Relaxed structures: NiSi2

Films of NiSi2 with (110) faces were cut to different thicknesses. Each has the bulk's composition, and bare surfaces. The in-plane lattice was held at the bulk's, and all atoms relaxed.

The (110) surface of NiSi2 (Fm-3m), 3.8 Å film, relaxed in PBE (VASP):
6
Lattice="3.85 0 0 0 5.4447 0 0 0 14.925" pbc="T T F"
Ni 1.925 2.722 6.428
Si 0 1.278 6.572
Si 0 4.167 6.572
Si 1.925 1.444 8.353
Si 1.925 4 8.353
Ni 0 0 8.497

The (110) surface of NiSi2 (Fm-3m), 5.8 Å film, relaxed in PBE (VASP):
9
Lattice="3.85 0 0 0 5.4447 0 0 0 16.8499" pbc="T T F"
Si 0 1.268 6.44
Si 0 4.177 6.44
Ni 1.925 2.722 6.561
Ni 0 0 8.425
Si 1.925 1.349 8.425
Si 1.925 4.096 8.425
Ni 1.925 2.722 10.289
Si 0 1.268 10.41
Si 0 4.177 10.41

The (110) surface of NiSi2 (Fm-3m), 7.7 Å film, relaxed in PBE (VASP):
12
Lattice="3.85 0 0 0 5.4447 0 0 0 18.7749" pbc="T T F"
Si 0 1.268 6.51
Ni 1.925 2.722 6.51
Si 0 4.176 6.51
Si 1.925 1.354 8.352
Si 1.925 4.091 8.352
Ni 0 0 8.553
Ni 1.925 2.722 10.222
Si 0 1.368 10.423
Si 0 4.076 10.423
Ni 0 0 12.264
Si 1.925 1.454 12.265
Si 1.925 3.991 12.265

The (110) surface of NiSi2 (Fm-3m), 9.6 Å film, relaxed in PBE (VASP):
15
Lattice="3.85 0 0 0 5.4447 0 0 0 20.6999" pbc="T T F"
Si 0 1.262 6.462
Si 0 4.183 6.462
Ni 1.925 2.722 6.559
Si 1.925 1.354 8.386
Si 1.925 4.091 8.386
Ni 0 0 8.498
Si 0 1.373 10.35
Ni 1.925 2.722 10.35
Si 0 4.072 10.35
Ni 0 0 12.201
Si 1.925 1.354 12.314
Si 1.925 4.091 12.314
Ni 1.925 2.722 14.141
Si 0 1.262 14.237
Si 0 4.183 14.237
